Relaxed structures: TaSn3S4Se4

In TaSn3S4Se4, one Se atom in 8 (site 1 of 3) was replaced by Cl, As or Te. All runs used one cell of 24 atoms, in which the atoms and the lattice relaxed.

TaSn3S4Se4 (Pm), relaxed in HSE06+D3(BJ):
{"group": "Pm", "cell": {"a": 5.819, "b": 7.422, "c": 6.399, "beta": 90.22}, "sites": [["S", "1a", 0.2314, 0, 0.8066], ["S", "1a", 0.7569, 0, 0.178], ["S", "2c", 0.7514, 0.245, 0.6625], ["Se", "1b", 0.2751, 0.5, 0.8293], ["Se", "1b", 0.7295, 0.5, 0.1671], ["Se", "2c", 0.2607, 0.2276, 0.346], ["Sn", "1b", 0.0164, 0.5, 0.4894], ["Sn", "2c", 0.0095, 0.2456, 0.0009], ["Ta", "1a", 0.9475, 0, 0.5108]]}

Cl substituting for Se (site 1 of 3) in TaSn3S4Se4 (Pm), 1 in 8, relaxed in r2SCAN+D3(BJ):
24
Lattice="-6.0999 0 -6.5141 6.0191 0 -6.4421 6.0595 -7.5295 0.036" pbc="T T T"
Se 1.451 -1.713 -10.741
Sn -0.013 -3.765 -9.756
Ta -0.308 -0.036 -9.682
S 4.62 -5.682 -8.634
S -1.483 -1.806 -8.647
S 4.62 -1.847 -8.634
S -4.755 -0.013 -7.757
S 7.364 -7.517 -7.685
Se 1.616 -3.765 -7.582
Cl 7.556 -3.765 -7.508
Sn 0.071 -5.663 -6.474
Sn 0.071 -1.866 -6.474
Sn 5.969 -5.757 -6.396
Sn 5.969 -1.773 -6.396
Se -1.618 -3.765 -5.489
Se 4.427 -3.765 -5.41
S -1.481 -0.058 -5.288
S 10.638 -7.472 -5.216
Se 1.517 -5.787 -4.21
Se 7.551 -5.816 -4.227
Se 1.517 -1.743 -4.21
Sn -0.024 -3.765 -3.362
Ta 5.792 -7.493 -3.168
S 4.616 -5.723 -2.133

Cl substituting for Se (site 1 of 3) in TaSn3S4Se4 (Pm), 1 in 8, relaxed in rVV10:
24
Lattice="-5.9929 0 -6.6462 5.9375 0 -6.5951 5.9652 -7.7217 0.0256" pbc="T T T"
Se 1.485 -1.715 -10.961
Ta -0.342 -0.063 -9.883
S 4.516 -5.833 -8.883
S 4.516 -1.889 -8.883
S -1.522 -1.789 -8.817
S -4.625 -0.014 -7.953
S 7.306 -7.707 -7.901
Se 1.715 -3.861 -7.773
Cl 7.51 -3.861 -7.694
Sn 5.868 -5.908 -6.553
Sn 0.157 -5.816 -6.599
Sn 0.157 -1.906 -6.599
Sn 5.868 -1.814 -6.553
Se -1.606 -3.861 -5.629
Se 4.241 -3.861 -5.552
S -1.496 -0.071 -5.376
S 10.435 -7.651 -5.325
Se 1.579 -5.952 -4.262
Se 7.478 -6.007 -4.315
Se 1.579 -1.769 -4.262
Sn 0.011 -3.861 -3.447
Sn 5.994 -3.861 -3.342
Ta 5.651 -7.659 -3.237
S 4.471 -5.933 -2.171

Cl substituting for Se (site 1 of 3) in TaSn3S4Se4 (Pm), 1 in 8, relaxed in HSE06+D3(BJ):
24
Lattice="-5.8557 0 -6.4332 5.7828 0 -6.3664 5.8193 -7.4522 0.0334" pbc="T T T"
Se 1.439 -1.709 -10.622
Ta -0.27 -0.057 -9.568
S 4.393 -5.616 -8.545
S -1.486 -1.765 -8.514
S 4.393 -1.836 -8.545
S -4.502 -0.02 -7.652
S 7.137 -7.432 -7.585
Se 1.62 -3.726 -7.503
Cl 7.295 -3.726 -7.431
Sn 0.104 -5.609 -6.39
Sn 0.104 -1.844 -6.39
Sn 5.707 -5.695 -6.325
Sn 5.707 -1.757 -6.325
Se -1.581 -3.726 -5.437
Se 4.168 -3.726 -5.356
S 10.171 -7.382 -5.171
S -1.468 -0.07 -5.238
Se 7.295 -5.743 -4.189
Se 1.522 -5.712 -4.143
Se 1.522 -1.741 -4.143
Sn -0.03 -3.726 -3.314
Sn 5.798 -3.726 -3.193
Ta 5.586 -7.395 -3.135
S 4.37 -5.687 -2.08

As substituting for Se (site 1 of 3) in TaSn3S4Se4 (Pm), 1 in 8, relaxed in r2SCAN+D3(BJ):
24
Lattice="-6.0589 0 -6.4574 6.0813 0 -6.4756 6.0701 -7.5157 -0.0091" pbc="T T T"
Se 1.553 -1.74 -10.678
Sn 0.118 -3.758 -9.763
Ta 5.74 -7.482 -9.629
S 4.554 -5.756 -8.688
S -1.423 -1.864 -8.652
S 4.554 -1.76 -8.688
S 7.417 -7.504 -7.734
S -4.724 -0.012 -7.716
Se 1.626 -3.758 -7.561
As 7.684 -3.758 -7.601
Sn 0.078 -5.685 -6.477
Sn 0.078 -1.83 -6.477
Sn 6.173 -5.629 -6.45
Sn 6.173 -1.887 -6.45
S 4.672 -7.471 -5.347
Se -1.533 -3.758 -5.314
Se 4.466 -3.758 -5.349
S 4.672 -0.045 -5.347
Se 1.532 -5.863 -4.246
Se 7.612 -5.775 -4.22
Se 1.532 -1.652 -4.246
Sn 0.187 -3.758 -3.316
Ta -0.341 -0.034 -3.153
S 4.636 -5.651 -2.195

As substituting for Se (site 1 of 3) in TaSn3S4Se4 (Pm), 1 in 8, relaxed in rVV10:
24
Lattice="-5.9452 0 -6.602 5.9649 0 -6.6186 5.955 -7.713 -0.0083" pbc="T T T"
Se 1.59 -1.753 -10.891
Sn 0.141 -3.856 -9.992
Ta 5.573 -7.684 -9.849
S 4.41 -5.937 -8.877
S -1.453 -1.885 -8.858
S 4.41 -1.776 -8.877
S 7.31 -7.704 -7.925
S -4.6 -0.009 -7.909
As 7.657 -3.856 -7.783
Se 1.678 -3.856 -7.725
Sn 0.091 -5.836 -6.618
Sn 6.113 -5.782 -6.583
Sn 0.091 -1.877 -6.618
Sn 6.113 -1.931 -6.583
Se -1.622 -3.856 -5.487
Se 4.327 -3.856 -5.492
S 4.525 -7.652 -5.436
S 4.525 -0.061 -5.436
Se 1.538 -6.026 -4.315
Se 7.535 -5.96 -4.289
Se 1.538 -1.687 -4.315
Sn 0.156 -3.856 -3.394
Ta -0.392 -0.029 -3.23
S 4.492 -5.828 -2.256

As substituting for Se (site 1 of 3) in TaSn3S4Se4 (Pm), 1 in 8, relaxed in HSE06+D3(BJ):
24
Lattice="-5.8103 0 -6.3773 5.8418 0 -6.4048 5.826 -7.4291 -0.0137" pbc="T T T"
Se 1.546 -1.715 -10.547
Sn 0.109 -3.715 -9.65
Ta 5.518 -7.389 -9.52
S 4.326 -5.678 -8.577
S 4.326 -1.751 -8.577
S -1.42 -1.846 -8.547
S 7.184 -7.422 -7.646
S -4.468 -0.007 -7.619
Se 1.611 -3.715 -7.475
As 7.458 -3.715 -7.509
Sn 0.072 -5.619 -6.404
Sn 5.938 -5.563 -6.385
Sn 5.938 -1.866 -6.385
Sn 0.072 -1.81 -6.404
S 4.435 -7.387 -5.305
Se 4.236 -3.715 -5.301
S 4.435 -0.042 -5.305
Se -1.525 -3.715 -5.248
Se 1.529 -5.797 -4.204
Se 7.356 -5.714 -4.169
Se 1.529 -1.632 -4.204
Sn 0.191 -3.715 -3.272
Ta -0.324 -0.04 -3.115
S 4.391 -5.583 -2.17

Te substituting for Se (site 1 of 3) in TaSn3S4Se4 (Pm), 1 in 8, relaxed in r2SCAN+D3(BJ):
24
Lattice="-6.1056 0 -6.505 6.0952 0 -6.4932 6.1004 -7.5552 0.0059" pbc="T T T"
Se 1.517 -1.708 -10.717
Sn 0.112 -3.778 -9.814
Ta 5.764 -7.517 -9.681
S 4.633 -5.727 -8.672
S -1.438 -1.842 -8.725
S 4.633 -1.828 -8.672
S 1.314 -7.553 -7.755
S 1.314 -0.002 -7.755
Se 1.596 -3.778 -7.591
Te 7.94 -3.778 -7.611
Sn 0.028 -5.698 -6.518
Sn 0.028 -1.857 -6.518
Sn 6.157 -5.731 -6.443
Sn 6.157 -1.824 -6.443
Se -1.623 -3.778 -5.414
Se 4.53 -3.778 -5.403
S 4.653 -7.551 -5.32
S 4.653 -0.005 -5.32
Se 1.492 -5.859 -4.287
Se 1.492 -1.696 -4.287
Se 7.623 -5.847 -4.212
Sn 0.069 -3.778 -3.349
Ta -0.331 -0.038 -3.188
S 4.668 -5.713 -2.22

Te substituting for Se (site 1 of 3) in TaSn3S4Se4 (Pm), 1 in 8, relaxed in rVV10:
24
Lattice="-5.9775 0 -6.6275 6.0123 0 -6.6576 5.9949 -7.7607 -0.0151" pbc="T T T"
Se 1.6 -1.732 -10.924
Sn 0.183 -3.88 -10.043
Ta 5.65 -7.71 -9.916
S 4.502 -5.954 -8.872
S -1.422 -1.872 -8.947
S 4.502 -1.807 -8.872
S 7.361 -7.758 -7.964
S -4.629 -0.003 -7.934
Se 1.679 -3.88 -7.752
Te 7.918 -3.88 -7.822
Sn 0.068 -5.862 -6.671
Sn 0.068 -1.899 -6.671
Sn 6.115 -5.901 -6.59
Sn 6.115 -1.86 -6.59
Se -1.695 -3.88 -5.572
Se 4.42 -3.88 -5.561
S 4.537 -7.745 -5.432
S 4.537 -0.016 -5.432
Se 1.517 -6.042 -4.356
Se 1.517 -1.718 -4.356
Se 7.578 -6.029 -4.296
Sn 0.047 -3.88 -3.436
Ta -0.362 -0.051 -3.259
S 4.555 -5.888 -2.32

Te substituting for Se (site 1 of 3) in TaSn3S4Se4 (Pm), 1 in 8, relaxed in HSE06+D3(BJ):
24
Lattice="-5.8303 0 -6.4116 5.8606 0 -6.4377 5.8455 -7.4714 -0.013" pbc="T T T"
Se 1.546 -1.694 -10.592
Sn 0.144 -3.736 -9.699
Ta 5.567 -7.418 -9.584
S 4.397 -5.666 -8.577
S -1.396 -1.826 -8.632
S 4.397 -1.806 -8.577
S 7.196 -7.467 -7.675
S -4.495 -0.005 -7.649
Se 1.608 -3.736 -7.5
Te 7.672 -3.736 -7.549
Sn 0.042 -5.639 -6.451
Sn 0.042 -1.833 -6.451
Sn 5.915 -5.672 -6.384
Sn 5.915 -1.799 -6.384
Se -1.607 -3.736 -5.351
Se 4.303 -3.736 -5.355
S -1.422 0 -5.279
S 4.424 0 -5.292
Se 1.498 -5.792 -4.24
Se 7.376 -5.777 -4.181
Se 1.498 -1.68 -4.24
Sn 0.058 -3.736 -3.312
Ta -0.294 -0.053 -3.146
S 4.434 -5.645 -2.22
